Relaxed structures: YSc2In2N5

Biaxial strain was applied to YSc2In2N5 in the (001) plane. Positive strain is tensile. Indices refer to the conventional cell of the ordered crystal (Cm). The atoms and the rest of the lattice relaxed, so that the only stress is the imposed one.

YSc2In2N5 (Cm), -1% biaxial strain in the (001) plane, relaxed in PBE (VASP):
{"group": "Cm", "cell": {"a": 10.832, "b": 3.28, "c": 8.081, "beta": 118.22}, "sites": [["In", "2a", 0.2039, 0, 0.8112], ["In", "2a", 0.402, 0, 0.5999], ["N", "2a", 0.1003, 0.5, 0.91], ["N", "2a", 0.1962, 0, 0.2801], ["N", "2a", 0.3052, 0.5, 0.7087], ["N", "2a", 0.4021, 0, 0.102], ["N", "2a", 0.4929, 0.5, 0.4949], ["Sc", "2a", 0.0002, 0, 0.9987], ["Sc", "2a", 0.2958, 0.5, 0.1923], ["Y", "2a", 0.1015, 0.5, 0.4021]]}

YSc2In2N5 (Cm), -2% biaxial strain in the (001) plane, relaxed in PBE (VASP):
{"group": "Cm", "cell": {"a": 10.722, "b": 3.246, "c": 8.105, "beta": 117.65}, "sites": [["In", "2a", 0.2043, 0, 0.8121], ["In", "2a", 0.4026, 0, 0.6012], ["N", "2a", 0.1006, 0.5, 0.9097], ["N", "2a", 0.1953, 0, 0.2786], ["N", "2a", 0.3046, 0.5, 0.7084], ["N", "2a", 0.4026, 0, 0.1022], ["N", "2a", 0.4914, 0.5, 0.4934], ["Sc", "2a", 0.0006, 0, 0], ["Sc", "2a", 0.2962, 0.5, 0.1924], ["Y", "2a", 0.1017, 0.5, 0.4021]]}

YSc2In2N5 (Cm), -3% biaxial strain in the (001) plane, relaxed in PBE (VASP):
{"group": "Cm", "cell": {"a": 10.613, "b": 3.213, "c": 8.139, "beta": 117.0}, "sites": [["In", "2a", 0.2059, 0, 0.8144], ["In", "2a", 0.4044, 0, 0.604], ["N", "2a", 0.1004, 0.5, 0.9085], ["N", "2a", 0.1935, 0, 0.2756], ["N", "2a", 0.3035, 0.5, 0.7073], ["N", "2a", 0.4029, 0, 0.1022], ["N", "2a", 0.4886, 0.5, 0.4901], ["Sc", "2a", 0.0017, 0, 0.0022], ["Sc", "2a", 0.297, 0.5, 0.1934], ["Y", "2a", 0.1022, 0.5, 0.4023]]}

YSc2In2N5 (Cm), -3% biaxial strain in the (001) plane, other dimensions held, relaxed in PBE (VASP):
{"group": "Cm", "cell": {"a": 10.613, "b": 3.213, "c": 8.008, "beta": 118.11}, "sites": [["In", "2a", 0.2029, 0, 0.8104], ["In", "2a", 0.4013, 0, 0.5999], ["N", "2a", 0.0999, 0.5, 0.9095], ["N", "2a", 0.1968, 0, 0.2801], ["N", "2a", 0.3048, 0.5, 0.709], ["N", "2a", 0.4025, 0, 0.1022], ["N", "2a", 0.4924, 0.5, 0.4948], ["Sc", "2a", 0.0002, 0, 0.9992], ["Sc", "2a", 0.2968, 0.5, 0.1924], ["Y", "2a", 0.1023, 0.5, 0.4025]]}
